Relaxed structures: LiCu4In

Superlattices of LiCu4In and LiPd4In were built with (001) interfaces. Each has n planes of Cu and then n of Pd, and n was varied. Each stands free: its atoms and lattice relaxed, so the two kinds of layer share one in-plane lattice. The two pure crystals are given unstrained, in the same structure.

LiCu2Pd2In (Imm2), 1 + 1 superlattice, relaxed in PBEsol (VASP):
{"group": "Imm2", "cell": {"a": 4.786, "b": 5.459, "c": 6.926}, "sites": [["Cu", "4c", 0.2493, 0.5, 0.1282], ["In", "2b", 0, 0.5, 0.7429], ["Li", "2a", 0, 0, 0.9956], ["Pd", "4d", 0, 0.2494, 0.3776]]}

LiCu2Pd2In (P-4m2), 2 + 2 superlattice, relaxed in PBEsol (VASP):
{"group": "P-4m2", "cell": {"a": 5.132, "c": 6.966}, "sites": [["Cu", "4k", 0.2513, 0.5, 0.1116], ["In", "2g", 0, 0.5, 0.7362], ["Li", "1a", 0, 0, 0], ["Li", "1c", 0.5, 0.5, 0.5], ["Pd", "4j", 0, 0.2496, 0.3587]]}

LiPd4In (F-43m), unstable to distortion according to a learned potential, relaxed in PBEsol (VASP):
{"group": "F-43m", "cell": {"a": 7.348}, "sites": [["In", "4c", 0.25, 0.25, 0.25], ["Li", "4a", 0, 0, 0], ["Pd", "16e", 0.1249, 0.1249, 0.6249]]}
